Relaxed structures: RuNi2Cu2Al5

In RuNi2Cu2Al5, a fraction x of the Ni atoms was replaced by Co. Every composition used one cell of 10 atoms with 2 of these sites, and the atoms and the lattice relaxed.

RuNi2Cu2Al5 (Amm2), relaxed in PBEsol:
{"group": "Amm2", "cell": {"a": 2.989, "b": 4.078, "c": 20.432}, "sites": [["Al", "2b", 0.5, 0, 0.0995], ["Al", "2b", 0.5, 0, 0.3039], ["Al", "2b", 0.5, 0, 0.5004], ["Al", "2b", 0.5, 0, 0.6973], ["Al", "2b", 0.5, 0, 0.8991], ["Cu", "2a", 0, 0, 0.1998], ["Cu", "2a", 0, 0, 0.9998], ["Ni", "2a", 0, 0, 0.4033], ["Ni", "2a", 0, 0, 0.5986], ["Ru", "2a", 0, 0, 0.7983]]}

RuNi2Cu2Al5 (Amm2), relaxed in HSE06:
{"group": "Amm2", "cell": {"a": 2.995, "b": 4.092, "c": 20.502}, "sites": [["Al", "2b", 0.5, 0, 0.0993], ["Al", "2b", 0.5, 0, 0.3045], ["Al", "2b", 0.5, 0, 0.5006], ["Al", "2b", 0.5, 0, 0.6979], ["Al", "2b", 0.5, 0, 0.898], ["Cu", "2a", 0, 0, 0.2003], ["Cu", "2a", 0, 0, 0.9991], ["Ni", "2a", 0, 0, 0.4031], ["Ni", "2a", 0, 0, 0.5988], ["Ru", "2a", 0, 0, 0.7984]]}

RuNi2Cu2Al5 (Amm2), relaxed in HSE12s:
{"group": "Amm2", "cell": {"a": 2.989, "b": 4.088, "c": 20.48}, "sites": [["Al", "2b", 0.5, 0, 0.0993], ["Al", "2b", 0.5, 0, 0.3048], ["Al", "2b", 0.5, 0, 0.5006], ["Al", "2b", 0.5, 0, 0.698], ["Al", "2b", 0.5, 0, 0.8977], ["Cu", "2a", 0, 0, 0.2006], ["Cu", "2a", 0, 0, 0.9989], ["Ni", "2a", 0, 0, 0.4031], ["Ni", "2a", 0, 0, 0.5986], ["Ru", "2a", 0, 0, 0.7984]]}

RuCoNiCu2Al5 (Amm2), spin-polarized, relaxed in HSE06:
{"group": "Amm2", "cell": {"a": 3.002, "b": 4.09, "c": 20.614}, "sites": [["Al", "2b", 0.5, 0, 0.0999], ["Al", "2b", 0.5, 0, 0.3052], ["Al", "2b", 0.5, 0, 0.5009], ["Al", "2b", 0.5, 0, 0.6975], ["Al", "2b", 0.5, 0, 0.897], ["Co", "2a", 0, 0, 0.4044], ["Cu", "2a", 0, 0, 0.2007], ["Cu", "2a", 0, 0, 0.9995], ["Ni", "2a", 0, 0, 0.5978], ["Ru", "2a", 0, 0, 0.7971]]}

RuCoNiCu2Al5 (Amm2), spin-polarized, relaxed in HSE12s:
{"group": "Amm2", "cell": {"a": 3.003, "b": 4.102, "c": 20.686}, "sites": [["Al", "2b", 0.5, 0, 0.1004], ["Al", "2b", 0.5, 0, 0.3038], ["Al", "2b", 0.5, 0, 0.5023], ["Al", "2b", 0.5, 0, 0.6973], ["Al", "2b", 0.5, 0, 0.8963], ["Co", "2a", 0, 0, 0.4045], ["Cu", "2a", 0, 0, 0.0004], ["Cu", "2a", 0, 0, 0.2005], ["Ni", "2a", 0, 0, 0.5975], ["Ru", "2a", 0, 0, 0.7968]]}

RuCo2Cu2Al5 (Amm2), spin-polarized, relaxed in PBEsol:
{"group": "Amm2", "cell": {"a": 2.934, "b": 4.088, "c": 20.506}, "sites": [["Al", "2b", 0.5, 0, 0.0989], ["Al", "2b", 0.5, 0, 0.3064], ["Al", "2b", 0.5, 0, 0.5005], ["Al", "2b", 0.5, 0, 0.6961], ["Al", "2b", 0.5, 0, 0.8983], ["Co", "2a", 0, 0, 0.4044], ["Co", "2a", 0, 0, 0.599], ["Cu", "2a", 0, 0, 0.2012], ["Cu", "2a", 0, 0, 0.9983], ["Ru", "2a", 0, 0, 0.797]]}

RuCo2Cu2Al5 (Amm2), spin-polarized, relaxed in HSE06 (doubtful):
{"group": "Amm2", "cell": {"a": 3.025, "b": 4.089, "c": 20.62}, "sites": [["Al", "2b", 0.5, 0, 0.1], ["Al", "2b", 0.5, 0, 0.3054], ["Al", "2b", 0.5, 0, 0.4994], ["Al", "2b", 0.5, 0, 0.6987], ["Al", "2b", 0.5, 0, 0.8968], ["Co", "2a", 0, 0, 0.4046], ["Co", "2a", 0, 0, 0.5985], ["Cu", "2a", 0, 0, 0.0007], ["Cu", "2a", 0, 0, 0.1993], ["Ru", "2a", 0, 0, 0.7967]]}

RuCo2Cu2Al5 (Amm2), spin-polarized, relaxed in HSE12s (doubtful):
{"group": "Amm2", "cell": {"a": 3.027, "b": 4.121, "c": 20.825}, "sites": [["Al", "2b", 0.5, 0, 0.1007], ["Al", "2b", 0.5, 0, 0.3044], ["Al", "2b", 0.5, 0, 0.4984], ["Al", "2b", 0.5, 0, 0.7006], ["Al", "2b", 0.5, 0, 0.8955], ["Co", "2a", 0, 0, 0.4037], ["Co", "2a", 0, 0, 0.5986], ["Cu", "2a", 0, 0, 0.0012], ["Cu", "2a", 0, 0, 0.2001], ["Ru", "2a", 0, 0, 0.7968]]}
